MgLu4ZnSi4 (P4/m)

This crystal was derived from MgLu4ZnGe4 (P4/m; itself made from MgLu2Ge2 by substitution) by replacing Ge by Si.

Method
r2SCAN: meta-GGA DFT (VASP), gave the structure
PBEsol: plane-wave DFT (GPAW), relaxed for itself
MACE-MPA-0: machine-learned potential, relaxed for itself
LDA: plane-wave DFT (VASP), at the r2SCAN geometry

Computing times, on virtual CPUs of a shared server
Method | k-points | One run
r2SCAN (VASP) | 5×5×8 | not given
r2SCAN (GPAW) | 5×5×8 | 17 min on 8 CPUs
PBEsol (GPAW) | 5×5×8 | 3 min on 6 CPUs
LDA (VASP) | 5×5×8 | not given
LAK (VASP) | 5×5×8 | not given
MACE-MPA-0 | n/a | under 1 s on 1 CPU
One run is the wall time to compute the 10-atom cell from scratch, at fixed geometry with those k-points, plus any analysis of its bands, orbitals and charges, which differs between methods.

The density of states is a broadened average over interpolated bands, and can be 20% or more from the value at the Fermi level itself.

Properties
Method | Formation energy (eV/atom) | Volume per atom (Å³) | Bulk modulus (GPa) | Density of states within 0.4 eV of E_F (states/eV per atom)
r2SCAN | −0.706 | 19.56 | n/a | 0.28
PBEsol | −0.700 | 19.00 | n/a | 0.31
MACE-MPA-0 | −0.663 | 19.83 | 90 | n/a
LDA | n/a | n/a | n/a | 0.33

It has no band gap in r2SCAN, and the states at the Fermi level are mainly Lu d and Si p.

Stability
At 0 K, MACE-MPA-0 finds no imaginary vibration in a supercell of 80 atoms.

Structure
The crystal is tetragonal, P4/m (No. 83), with a = 6.898 Å, c = 4.111 Å. Its sites are Mg 1a (0, 0, 0); Zn 1c (1/2, 1/2, 0); Si 4j (0.124, 0.382, 0); Lu 4k (0.326, 0.182, 1/2).